Relaxed structures: Cu2ZnSiSe3Te

In Cu2ZnSiSe3Te, one Cu atom in 8 was replaced by Mg or Hg. All runs used one cell of 32 atoms, in which the atoms and the lattice relaxed.

Cu2ZnSiSe3Te (Cm), relaxed in PBEsol:
{"group": "Cm", "cell": {"a": 7.976, "b": 7.894, "c": 6.824, "beta": 125.13}, "sites": [["Cu", "4b", 0.4984, 0.2652, 0.9994], ["Se", "2a", 0.1262, 0, 0.2662], ["Se", "4b", 0.1358, 0.2376, 0.7692], ["Si", "2a", 0.0215, 0, 0.5202], ["Te", "2a", 0.1359, 0.5, 0.2489], ["Zn", "2a", 0.0037, 0.5, 0.5216]]}

Mg substituting for Cu in Cu2ZnSiSe3Te (Cm), 1 in 8, relaxed in r2SCAN:
32
Lattice="8.0533 0.0037 -0.0163 -3.9702 8.0874 5.6693 -3.9775 -8.0782 5.6512" pbc="T T T"
Se 6.149 -1.92 1.416
Si 5.969 0.058 2.732
Zn 2.079 0.079 2.755
Se 0.084 3.934 4.022
Se 0.097 -4.044 4.174
Te 3.971 -4.032 4.245
Se 4.124 0.02 4.159
Te 3.975 4.041 4.225
Te -0.062 0.021 4.281
Cu -3.954 -6.172 5.635
Cu 0.067 -2.127 5.637
Cu -3.958 -1.899 5.639
Cu 4.086 6.185 5.577
Cu 0.076 -5.941 5.661
Cu -3.962 1.92 5.655
Cu 0.063 2.148 5.679
Mg 0.064 5.871 5.68
Se 2.085 -6.157 6.957
Se -1.946 -5.959 6.966
Se -1.949 -2.111 6.964
Se 2.078 -1.909 6.952
Se 2.08 1.947 6.978
Se -1.957 2.144 6.99
Se -2.059 5.986 7.098
Si -1.995 -4.033 8.301
Zn 2.067 -4.031 8.251
Zn -1.842 0.006 8.308
Si 1.959 0.007 8.309
Si -2.043 4.012 8.413
Zn 2.154 3.994 8.392
Se 0.151 0.024 9.789
Te -4.023 0.088 9.818

Mg substituting for Cu in Cu2ZnSiSe3Te (Cm), 1 in 8, relaxed in PBEsol:
32
Lattice="8.0169 0.0049 -0.0154 -3.9505 8.0439 5.616 -3.9602 -8.0313 5.5915" pbc="T T T"
Se 6.141 -1.91 1.401
Zn 2.068 0.081 2.733
Si 5.941 0.067 2.711
Se 0.069 3.89 3.974
Se 4.093 0.025 4.142
Se 0.08 -4.024 4.159
Te 3.955 -4.005 4.216
Te 3.962 4.022 4.198
Te -0.057 0.028 4.261
Cu 4.073 6.157 5.523
Cu -3.93 -6.137 5.578
Cu 0.081 -5.916 5.602
Cu 0.071 -2.116 5.58
Cu -3.935 -1.884 5.585
Cu -3.938 1.911 5.603
Cu 0.07 2.152 5.632
Mg 0.067 5.816 5.635
Se 2.081 -6.109 6.862
Se -1.931 -5.94 6.87
Se -1.934 -2.083 6.869
Se 2.072 -1.903 6.858
Se 2.078 1.957 6.893
Se -1.943 2.125 6.902
Se -2.066 5.97 7.028
Si -1.984 -4.011 8.208
Zn 2.049 -4.002 8.16
Zn -1.833 0.007 8.224
Si 1.947 0.012 8.224
Zn -5.873 3.976 8.331
Si -2.042 3.991 8.335
Se 0.137 0.032 9.711
Te -4 0.087 9.725

Hg substituting for Cu in Cu2ZnSiSe3Te (Cm), 1 in 8, relaxed in r2SCAN:
32
Lattice="8.0737 0.0016 -0.0214 -3.9859 8.1045 5.682 -3.989 -8.0938 5.6648" pbc="T T T"
Se 1.867 -2.098 1.47
Se 6.202 -1.933 1.45
Si 5.987 0.042 2.747
Zn 2.078 0.072 2.782
Se 0.078 3.872 4.006
Se 0.098 -4.053 4.197
Se 4.136 0.014 4.171
Te 3.979 4.052 4.229
Te 3.977 -4.046 4.254
Te -0.068 0.004 4.31
Cu -3.966 -6.191 5.645
Hg 0.045 5.981 5.604
Cu 4.086 6.198 5.591
Cu 0.075 -5.935 5.704
Cu 0.064 -2.143 5.669
Cu -3.974 -1.908 5.652
Cu -3.978 1.931 5.662
Cu 0.06 2.125 5.7
Se 2.093 -6.195 6.973
Se -1.954 -5.991 6.983
Se -1.964 -2.13 6.982
Se 2.085 -1.921 6.969
Se 2.079 1.959 6.983
Se -1.966 2.167 6.996
Si -2.008 -4.06 8.318
Zn 2.065 -4.055 8.266
Zn -1.82 0.007 8.292
Si 1.953 0.012 8.304
Zn -5.923 3.996 8.443
Si -2.06 4.023 8.439
Se 0.153 0.018 9.802
Te -4.02 0.196 9.768

Hg substituting for Cu in Cu2ZnSiSe3Te (Cm), 1 in 8, relaxed in PBEsol:
32
Lattice="8.0354 0.0003 -0.0189 -3.9666 8.0649 5.6141 -3.9673 -8.0556 5.6006" pbc="T T T"
Se 1.858 -2.076 1.439
Se 6.183 -1.939 1.422
Si 5.954 0.04 2.715
Zn 2.067 0.07 2.749
Se 0.061 3.845 3.977
Se 4.102 0.011 4.147
Se 0.084 -4.033 4.17
Te 3.964 -4.027 4.222
Te 3.965 4.028 4.198
Te -0.065 0.001 4.272
Hg 0.054 5.955 5.537
Cu 4.074 6.167 5.527
Cu -3.939 -6.163 5.583
Cu 0.08 -5.901 5.646
Cu 0.071 -2.136 5.608
Cu -3.947 -1.897 5.59
Cu -3.952 1.916 5.6
Cu 0.066 2.117 5.636
Se 2.091 -6.155 6.874
Se -1.942 -5.974 6.887
Se -1.949 -2.108 6.881
Se 2.082 -1.927 6.87
Se 2.075 1.957 6.884
Se -1.952 2.138 6.893
Si -1.999 -4.04 8.225
Zn 2.055 -4.037 8.174
Zn -1.809 0.004 8.197
Si 1.939 0.009 8.208
Zn -5.895 3.973 8.345
Si -2.051 4 8.338
Se 0.14 0.017 9.713
Te -3.996 0.204 9.66
